Relaxed structures: Ga2TeSe

One point defect at a time was put into Ga2TeSe: Ga vacancy (site 1 of 8); Ga interstitial; Cu interstitial. The perfect cell has 48 atoms. Its lattice was held, and the atoms relaxed.

A neutral Ga vacancy (site 1 of 8) in Ga2TeSe (P3m1), 48-atom cell, spin-polarized, relaxed in PBE+D3(BJ) (GPAW):
{"group": "P31m", "cell": {"a": 6.821, "c": 32.427}, "sites": [["Ga", "1a", 0, 0, 0.6909], ["Ga", "2b", "1/3", "2/3", 0.7204], ["Ga", "2b", "1/3", "2/3", 0.7983], ["Ga", "3c", 0, 0.3325, 0.4698], ["Ga", "3c", 0, 0.3332, 0.9508], ["Ga", "3c", 0, 0.3336, 0.0265], ["Ga", "3c", 0, 0.3344, 0.5456], ["Ga", "3c", 0, 0.6667, 0.2157], ["Ga", "3c", 0, 0.6667, 0.2915], ["Se", "1a", 0, 0, 0.5801], ["Se", "2b", "1/3", "2/3", 0.58], ["Se", "3c", 0, 0.3127, 0.8164], ["Se", "3c", 0, 0.3334, 0.3261], ["Se", "3c", 0, 0.3469, 0.6785], ["Te", "1a", 0, 0, 0.428], ["Te", "2b", "1/3", "2/3", 0.4283], ["Te", "3c", 0, 0.3333, 0.1742], ["Te", "3c", 0, 0.6668, 0.9096], ["Te", "3c", 0, 0.6669, 0.0683]]}

A neutral Ga interstitial in Ga2TeSe (P3m1), 48-atom cell, relaxed in PBE+D3(BJ) (GPAW):
{"group": "P31m", "cell": {"a": 6.821, "c": 32.427}, "sites": [["Ga", "1a", 0, 0, 0.1249], ["Ga", "1a", 0, 0, 0.7052], ["Ga", "1a", 0, 0, 0.7808], ["Ga", "2b", "1/3", "2/3", 0.7052], ["Ga", "2b", "1/3", "2/3", 0.7809], ["Ga", "3c", 0, 0.3237, 0.0254], ["Ga", "3c", 0, 0.3306, 0.9502], ["Ga", "3c", 0, 0.3329, 0.4691], ["Ga", "3c", 0, 0.3329, 0.5445], ["Ga", "3c", 0, 0.6702, 0.3001], ["Ga", "3c", 0, 0.677, 0.2246], ["Se", "1a", 0, 0, 0.5785], ["Se", "2b", "1/3", "2/3", 0.5783], ["Se", "3c", 0, 0.3333, 0.8149], ["Se", "3c", 0, 0.3337, 0.6715], ["Se", "3c", 0, 0.3361, 0.3336], ["Te", "1a", 0, 0, 0.4275], ["Te", "2b", "1/3", "2/3", 0.4278], ["Te", "3c", 0, 0.3389, 0.1818], ["Te", "3c", 0, 0.6613, 0.0682], ["Te", "3c", 0, 0.665, 0.909]]}

A neutral Cu interstitial in Ga2TeSe (P3m1), 48-atom cell, relaxed in PBE+D3(BJ) (GPAW):
{"group": "P31m", "cell": {"a": 6.821, "c": 32.427}, "sites": [["Cu", "1a", 0, 0, 0.9959], ["Ga", "1a", 0, 0, 0.2193], ["Ga", "1a", 0, 0, 0.2949], ["Ga", "2b", "1/3", "2/3", 0.2195], ["Ga", "2b", "1/3", "2/3", 0.2951], ["Ga", "3c", 0, 0.3327, 0.7849], ["Ga", "3c", 0, 0.3329, 0.7089], ["Ga", "3c", 0, 0.6641, 0.0341], ["Ga", "3c", 0, 0.6653, 0.9577], ["Ga", "3c", 0, 0.6667, 0.4685], ["Ga", "3c", 0, 0.6667, 0.5441], ["Se", "3c", 0, 0.3334, 0.5783], ["Se", "3c", 0, 0.6664, 0.6751], ["Se", "3c", 0, 0.6669, 0.8192], ["Se", "3c", 0, 0.667, 0.329], ["Te", "1a", 0, 0, 0.0802], ["Te", "1a", 0, 0, 0.9114], ["Te", "2b", "1/3", "2/3", 0.0755], ["Te", "2b", "1/3", "2/3", 0.9166], ["Te", "3c", 0, 0.3334, 0.427], ["Te", "3c", 0, 0.6661, 0.1777]]}
